Relaxed structures: TaSiGe

In TaSiGe, every Ta atom was replaced by V, Mo or W. Each began in the structure of TaSiGe, and the atoms and the lattice relaxed within its symmetry.

TaSiGe (P3212), relaxed in LDA (GPAW):
{"group": "P3_212", "cell": {"a": 4.822, "c": 6.604}, "sites": [["Ge", "3b", 0.3248, 0.1624, 0.5], ["Si", "3b", 0.1614, 0.3228, "5/6"], ["Ta", "3b", 0.0044, 0.5022, 0.5]]}

TaSiGe (P3212), relaxed in BEEF-vdW (VASP):
{"group": "P3_212", "cell": {"a": 4.902, "c": 6.697}, "sites": [["Ge", "3b", 0.3245, 0.1622, 0.5], ["Si", "3b", 0.1609, 0.3218, "5/6"], ["Ta", "3b", 0.0057, 0.5028, 0.5]]}

TaSiGe (P3212), relaxed in LAK (VASP):
{"group": "P3_212", "cell": {"a": 4.913, "c": 6.696}, "sites": [["Ge", "3b", 0.3232, 0.1616, 0.5], ["Si", "3b", 0.1595, 0.3191, "5/6"], ["Ta", "3b", 0.0065, 0.5033, 0.5]]}

TaSiGe (P3212), relaxed in HSE06 (our DFT code):
{"group": "P3_212", "cell": {"a": 4.871, "c": 6.638}, "sites": [["Ge", "3b", 0.3238, 0.1619, 0.5], ["Si", "3b", 0.16, 0.3201, "5/6"], ["Ta", "3b", 0.0058, 0.5029, 0.5]]}

VSiGe (P3212), relaxed in LDA (GPAW):
{"group": "P3_212", "cell": {"a": 4.609, "c": 6.396}, "sites": [["Ge", "3b", 0.3303, 0.1652, 0.5], ["Si", "3b", 0.165, 0.3299, "5/6"], ["V", "3b", 0.0045, 0.5023, 0.5]]}

VSiGe (P3212), relaxed in LAK (VASP):
{"group": "P3_212", "cell": {"a": 4.685, "c": 6.49}, "sites": [["Ge", "3b", 0.3307, 0.1654, 0.5], ["Si", "3b", 0.1622, 0.3243, "5/6"], ["V", "3b", 0.0103, 0.5051, 0.5]]}

VSiGe (P3212), relaxed in HSE06 (our DFT code):
{"group": "P3_212", "cell": {"a": 4.635, "c": 6.412}, "sites": [["Ge", "3b", 0.3297, 0.1649, 0.5], ["Si", "3b", 0.1636, 0.3272, "5/6"], ["V", "3b", 0.0066, 0.5033, 0.5]]}

MoSiGe (P3212), relaxed in LDA (GPAW):
{"group": "P3_212", "cell": {"a": 4.649, "c": 6.622}, "sites": [["Ge", "3b", 0.1692, 0.3383, "5/6"], ["Mo", "3b", 0.3362, 0.1681, 0.5], ["Si", "3b", 0.5005, 0.001, "5/6"]]}

MoSiGe (P3212), relaxed in LAK (VASP):
{"group": "P3_212", "cell": {"a": 4.726, "c": 6.732}, "sites": [["Ge", "3b", 0.17, 0.3401, "5/6"], ["Mo", "3b", 0.3364, 0.1682, 0.5], ["Si", "3b", 0.5003, 0.0007, "5/6"]]}

WSiGe (P3212), relaxed in LDA (GPAW):
{"group": "P3_212", "cell": {"a": 4.655, "c": 6.65}, "sites": [["Ge", "3b", 0.3276, 0.1638, 0.5], ["Si", "3b", 0.1667, 0.3335, "5/6"], ["W", "3b", 0.003, 0.5015, 0.5]]}

WSiGe (P3212), relaxed in BEEF-vdW (VASP):
{"group": "P3_212", "cell": {"a": 4.727, "c": 6.74}, "sites": [["Ge", "3b", 0.3264, 0.1632, 0.5], ["Si", "3b", 0.1669, 0.3338, "5/6"], ["W", "3b", 0.003, 0.5015, 0.5]]}

WSiGe (P3212), relaxed in LAK (VASP):
{"group": "P3_212", "cell": {"a": 4.703, "c": 6.744}, "sites": [["Ge", "3b", 0.3266, 0.1633, 0.5], ["Si", "3b", 0.1669, 0.3337, "5/6"], ["W", "3b", 0.0031, 0.5015, 0.5]]}

WSiGe (P3212), relaxed in HSE06 (our DFT code):
{"group": "P3_212", "cell": {"a": 4.681, "c": 6.685}, "sites": [["Ge", "3b", 0.3265, 0.1632, 0.5], ["Si", "3b", 0.1666, 0.3332, "5/6"], ["W", "3b", 0.003, 0.5015, 0.5]]}

WSiGe (P3212), held on the lattice of TaSiGe, relaxed in r2SCAN (our DFT code):
{"group": "P3_212", "cell": {"a": 4.875, "c": 6.649}, "sites": [["Ge", "3b", 0.1703, 0.3407, "5/6"], ["Si", "3b", 0.5012, 0.0023, "5/6"], ["W", "3b", 0.3375, 0.1688, 0.5]]}

WSiGe (P3212), held on the lattice of TaSiGe, relaxed in PBEsol (our DFT code):
{"group": "P3_212", "cell": {"a": 4.851, "c": 6.642}, "sites": [["Ge", "3b", 0.3268, 0.1634, 0.5], ["Si", "3b", 0.1677, 0.3355, "5/6"], ["W", "3b", 0.0039, 0.5019, 0.5]]}

WSiGe (P3212), held on the lattice of TaSiGe, relaxed in LDA (GPAW):
{"group": "P3_212", "cell": {"a": 4.822, "c": 6.605}, "sites": [["Ge", "3b", 0.3269, 0.1635, 0.5], ["Si", "3b", 0.1677, 0.3354, "5/6"], ["W", "3b", 0.0037, 0.5019, 0.5]]}

WSiGe (P3212), held on the lattice of TaSiGe, relaxed in LAK (VASP):
{"group": "P3_212", "cell": {"a": 4.913, "c": 6.696}, "sites": [["Ge", "3b", 0.1706, 0.3412, "5/6"], ["Si", "3b", 0.5016, 0.0031, "5/6"], ["W", "3b", 0.3376, 0.1688, 0.5]]}

WSiGe (P3212), held on the lattice of TaSiGe, relaxed in HSE06 (our DFT code):
{"group": "P3_212", "cell": {"a": 4.871, "c": 6.639}, "sites": [["Ge", "3b", 0.1706, 0.3412, "5/6"], ["Si", "3b", 0.5011, 0.0023, "5/6"], ["W", "3b", 0.3373, 0.1686, 0.5]]}
